Crystal record: Ta2MoB6 (R-3m)

This crystal was derived from TaB2 (P6/mmm) by replacing 33.3% of the Ta by Mo in an ordered pattern.

How was it computed?
The geometry is from PBEsol (Quantum ESPRESSO, 50 Ry cutoff) under symmetry constraints. Values from the machine-learned potential PET-OMAD-S and PBE (ABINIT) follow a separate relaxation.

Computing times, on virtual CPUs of a shared server
Method | k-points | One run
PBEsol (Quantum ESPRESSO) | 8×8×8 | 2.8 min on 2 CPUs
PBE (ABINIT) | 8×8×8 | not given
rSCAN (VASP) | 8×8×8 | not given
PET-OMAD-S | n/a | under 1 s on 1 CPU
One run is the wall time to compute the 9-atom cell from scratch, at fixed geometry with those k-points, plus any analysis of its bands, orbitals and charges, which differs between methods.

The density of states is a broadened average over interpolated bands, and can be 20% or more from the value at the Fermi level itself.

Where are the atoms?
data_Ta2MoB6
_symmetry_space_group_name_H-M 'R-3m'
_symmetry_Int_Tables_number 166
_cell_length_a 5.304
_cell_length_b 5.304
_cell_length_c 9.869
_cell_angle_alpha 90
_cell_angle_beta 90
_cell_angle_gamma 120
loop_
_atom_site_label
_atom_site_fract_x
_atom_site_fract_y
_atom_site_fract_z
B1 0 0.3348 0.5
Mo1 0 0 0
Ta1 0 0 0.3372

What does the calculation predict?
Property | PBEsol | PET-OMAD-S | PBE
Formation energy (eV/atom) | −0.582 | −0.589 | −0.525
Volume per atom (Å³) | 8.91 | 8.90 | 9.10
Bulk modulus (GPa) | 317 | 269 | n/a
Density of states within 0.4 eV of E_F (states/eV per atom) | 0.39 | n/a | 0.39
Shear modulus (GPa) | 194 | 176 | n/a
Debye temperature from elasticity (K) | 675 | 642 | n/a

It has no band gap in PBEsol, and the states at the Fermi level are mainly Ta d and Mo d.

What is known of its stability?
At 0 K, PBEsol finds it unstable, with imaginary vibration in a supercell of 18 atoms (down to 44i cm⁻¹), though PBEsol in the program VASP finds no imaginary vibration at the zone centre.